Relaxed structures: TaCr2

In TaCr2, every Cr atom was replaced by Ti, Fe, Mo or W. Each began in the structure of TaCr2, and the atoms and the lattice relaxed within its symmetry.

TaCr2 (Fd-3m), relaxed in r2SCAN (our DFT code):
{"group": "Fd-3m", "origin": 2, "cell": {"a": 6.894}, "sites": [["Cr", "16d", 0, 0, 0.5], ["Ta", "8a", 0.125, 0.125, 0.125]]}

TaCr2 (Fd-3m), relaxed in PBEsol (our DFT code):
{"group": "Fd-3m", "origin": 2, "cell": {"a": 6.857}, "sites": [["Cr", "16d", 0, 0, 0.5], ["Ta", "8a", 0.125, 0.125, 0.125]]}

TaCr2 (Fd-3m), relaxed in optB88-vdW (VASP):
{"group": "Fd-3m", "origin": 2, "cell": {"a": 6.905}, "sites": [["Cr", "16d", 0, 0, 0.5], ["Ta", "8a", 0.125, 0.125, 0.125]]}

TaCr2 (Fd-3m), relaxed in rMS-RPBEl (VASP):
{"group": "Fd-3m", "origin": 2, "cell": {"a": 6.872}, "sites": [["Cr", "16d", 0, 0, 0.5], ["Ta", "8a", 0.125, 0.125, 0.125]]}

TaCr2 (Fd-3m), relaxed in HSE06 (our DFT code):
{"group": "Fd-3m", "origin": 2, "cell": {"a": 6.862}, "sites": [["Cr", "16d", 0, 0, 0.5], ["Ta", "8a", 0.125, 0.125, 0.125]]}

TaTi2 (Fd-3m), spin-polarized, unstable to distortion according to a learned potential, relaxed in optB88-vdW (VASP):
{"group": "Fd-3m", "origin": 2, "cell": {"a": 7.449}, "sites": [["Ta", "8a", 0.125, 0.125, 0.125], ["Ti", "16d", 0, 0, 0.5]]}

TaTi2 (Fd-3m), spin-polarized, unstable to distortion according to a learned potential, relaxed in rMS-RPBEl (VASP):
{"group": "Fd-3m", "origin": 2, "cell": {"a": 7.476}, "sites": [["Ta", "8a", 0.125, 0.125, 0.125], ["Ti", "16d", 0, 0, 0.5]]}

TaTi2 (Fd-3m), spin-polarized, unstable to distortion according to a learned potential, relaxed in HSE06 (our DFT code):
{"group": "Fd-3m", "origin": 2, "cell": {"a": 7.484}, "sites": [["Ta", "8a", 0.125, 0.125, 0.125], ["Ti", "16d", 0, 0, 0.5]]}

TaFe2 (Fd-3m), spin-polarized, relaxed in r2SCAN (our DFT code):
{"group": "Fd-3m", "origin": 2, "cell": {"a": 6.854}, "sites": [["Fe", "16d", 0, 0, 0.5], ["Ta", "8a", 0.125, 0.125, 0.125]]}

TaFe2 (Fd-3m), spin-polarized, relaxed in optB88-vdW (VASP):
{"group": "Fd-3m", "origin": 2, "cell": {"a": 6.774}, "sites": [["Fe", "16d", 0, 0, 0.5], ["Ta", "8a", 0.125, 0.125, 0.125]]}

TaFe2 (Fd-3m), spin-polarized, relaxed in rMS-RPBEl (VASP):
{"group": "Fd-3m", "origin": 2, "cell": {"a": 6.767}, "sites": [["Fe", "16d", 0, 0, 0.5], ["Ta", "8a", 0.125, 0.125, 0.125]]}

TaFe2 (Fd-3m), spin-polarized, relaxed in HSE06 (our DFT code):
{"group": "Fd-3m", "origin": 2, "cell": {"a": 6.998}, "sites": [["Fe", "16d", 0, 0, 0.5], ["Ta", "8a", 0.125, 0.125, 0.125]]}

TaMo2 (Fd-3m), relaxed in optB88-vdW (VASP):
{"group": "Fd-3m", "origin": 2, "cell": {"a": 7.431}, "sites": [["Mo", "16d", 0, 0, 0.5], ["Ta", "8a", 0.125, 0.125, 0.125]]}

TaMo2 (Fd-3m), relaxed in rMS-RPBEl (VASP):
{"group": "Fd-3m", "origin": 2, "cell": {"a": 7.401}, "sites": [["Mo", "16d", 0, 0, 0.5], ["Ta", "8a", 0.125, 0.125, 0.125]]}

TaMo2 (Fd-3m), relaxed in HSE06 (our DFT code):
{"group": "Fd-3m", "origin": 2, "cell": {"a": 7.385}, "sites": [["Mo", "16d", 0, 0, 0.5], ["Ta", "8a", 0.125, 0.125, 0.125]]}

TaW2 (Fd-3m), relaxed in optB88-vdW (VASP):
{"group": "Fd-3m", "origin": 2, "cell": {"a": 7.475}, "sites": [["Ta", "8a", 0.125, 0.125, 0.125], ["W", "16d", 0, 0, 0.5]]}

TaW2 (Fd-3m), relaxed in rMS-RPBEl (VASP):
{"group": "Fd-3m", "origin": 2, "cell": {"a": 7.442}, "sites": [["Ta", "8a", 0.125, 0.125, 0.125], ["W", "16d", 0, 0, 0.5]]}

TaW2 (Fd-3m), relaxed in HSE06 (our DFT code):
{"group": "Fd-3m", "origin": 2, "cell": {"a": 7.449}, "sites": [["Ta", "8a", 0.125, 0.125, 0.125], ["W", "16d", 0, 0, 0.5]]}

TaMo2 (Fd-3m), held on the lattice of TaCr2, relaxed in r2SCAN (our DFT code):
{"group": "Fd-3m", "origin": 2, "cell": {"a": 6.894}, "sites": [["Mo", "16d", 0, 0, 0.5], ["Ta", "8a", 0.125, 0.125, 0.125]]}

TaMo2 (Fd-3m), held on the lattice of TaCr2, relaxed in PBEsol (our DFT code):
{"group": "Fd-3m", "origin": 2, "cell": {"a": 6.857}, "sites": [["Mo", "16d", 0, 0, 0.5], ["Ta", "8a", 0.125, 0.125, 0.125]]}

TaMo2 (Fd-3m), held on the lattice of TaCr2, relaxed in optB88-vdW (VASP):
{"group": "Fd-3m", "origin": 2, "cell": {"a": 6.905}, "sites": [["Mo", "16d", 0, 0, 0.5], ["Ta", "8a", 0.125, 0.125, 0.125]]}

TaMo2 (Fd-3m), held on the lattice of TaCr2, relaxed in rMS-RPBEl (VASP):
{"group": "Fd-3m", "origin": 2, "cell": {"a": 6.872}, "sites": [["Mo", "16d", 0, 0, 0.5], ["Ta", "8a", 0.125, 0.125, 0.125]]}

TaMo2 (Fd-3m), held on the lattice of TaCr2, relaxed in HSE06 (our DFT code):
{"group": "Fd-3m", "origin": 2, "cell": {"a": 6.862}, "sites": [["Mo", "16d", 0, 0, 0.5], ["Ta", "8a", 0.125, 0.125, 0.125]]}
